Relaxed structures: KBaZrNbO6

In KBaZrNbO6, every Zr atom was replaced by Sn, Hf or Pb. Each began in the structure of KBaZrNbO6, and the atoms and the lattice relaxed within its symmetry.

KBaSnNbO6 (F-43m), relaxed in PBEsol (VASP):
{"group": "F-43m", "cell": {"a": 8.115}, "sites": [["Ba", "4b", 0, 0, 0.5], ["K", "4a", 0, 0, 0], ["Nb", "4c", 0.25, 0.25, 0.25], ["O", "24g", 0.0055, 0.25, 0.25], ["Sn", "4d", 0.25, 0.25, 0.75]]}
